Relaxed structures: LiBiHf2O6

In LiBiHf2O6, one Li atom in 4 was replaced by Na, Ni or Cd. All runs used one cell of 40 atoms, in which the atoms and the lattice relaxed.

Na substituting for Li in LiBiHf2O6 (R3), 1 in 4, relaxed in PBEsol (VASP):
{"group": "R3", "cell": {"a": 11.216, "c": 14.202}, "sites": [["Bi", "3a", 0, 0, 0.7868], ["Bi", "9b", 0.1672, 0.8327, 0.1203], ["Hf", "3a", 0, 0, 0.0088], ["Hf", "3a", 0, 0, 0.5081], ["Hf", "9b", 0.0015, 0.5008, 0.509], ["Hf", "9b", 0.1672, 0.3349, 0.3423], ["Li", "9b", 0.0045, 0.5104, 0.3023], ["Na", "3a", 0, 0, 0.2783], ["O", "9b", 0.0091, 0.2107, 0.7449], ["O", "9b", 0.0098, 0.7128, 0.7437], ["O", "9b", 0.0112, 0.3013, 0.2422], ["O", "9b", 0.0115, 0.7983, 0.2414], ["O", "9b", 0.0284, 0.8731, 0.9093], ["O", "9b", 0.0396, 0.1628, 0.4146], ["O", "9b", 0.1726, 0.043, 0.0809], ["O", "9b", 0.1764, 0.1365, 0.5761]]}

Ni substituting for Li in LiBiHf2O6 (R3), 1 in 4, spin-polarized, relaxed in PBEsol (VASP):
{"group": "R3", "cell": {"a": 11.147, "c": 14.202}, "sites": [["Bi", "3a", 0, 0, 0.7854], ["Bi", "9b", 0.0018, 0.5014, 0.7845], ["Hf", "3a", 0, 0, 0.0073], ["Hf", "3a", 0, 0, 0.5104], ["Hf", "9b", 0.1661, 0.3339, 0.8428], ["Hf", "9b", 0.1667, 0.3338, 0.3404], ["Li", "9b", 0.002, 0.4999, 0.3014], ["Ni", "3a", 0, 0, 0.3075], ["O", "9b", 0.0078, 0.7113, 0.7452], ["O", "9b", 0.0083, 0.2111, 0.7446], ["O", "9b", 0.0103, 0.8094, 0.2422], ["O", "9b", 0.0116, 0.308, 0.2417], ["O", "9b", 0.0284, 0.872, 0.9087], ["O", "9b", 0.0351, 0.1594, 0.4129], ["O", "9b", 0.1756, 0.0446, 0.0773], ["O", "9b", 0.1775, 0.1408, 0.576]]}

Cd substituting for Li in LiBiHf2O6 (R3), 1 in 4, spin-polarized, relaxed in PBEsol (VASP):
{"group": "R3", "cell": {"a": 11.219, "c": 14.077}, "sites": [["Bi", "3a", 0, 0, 0.7845], ["Bi", "9b", 0.1673, 0.8314, 0.1092], ["Cd", "3a", 0, 0, 0.2794], ["Hf", "3a", 0, 0, 0.0077], ["Hf", "3a", 0, 0, 0.5122], ["Hf", "9b", 0.0016, 0.4977, 0.5107], ["Hf", "9b", 0.168, 0.8299, 0.3393], ["Li", "9b", 0.011, 0.5068, 0.299], ["O", "9b", 0.007, 0.2104, 0.7466], ["O", "9b", 0.0073, 0.8059, 0.2447], ["O", "9b", 0.0114, 0.7125, 0.7454], ["O", "9b", 0.0116, 0.3069, 0.2448], ["O", "9b", 0.0281, 0.8723, 0.91], ["O", "9b", 0.0422, 0.1622, 0.4144], ["O", "9b", 0.1709, 0.0386, 0.0825], ["O", "9b", 0.1731, 0.1416, 0.5797]]}
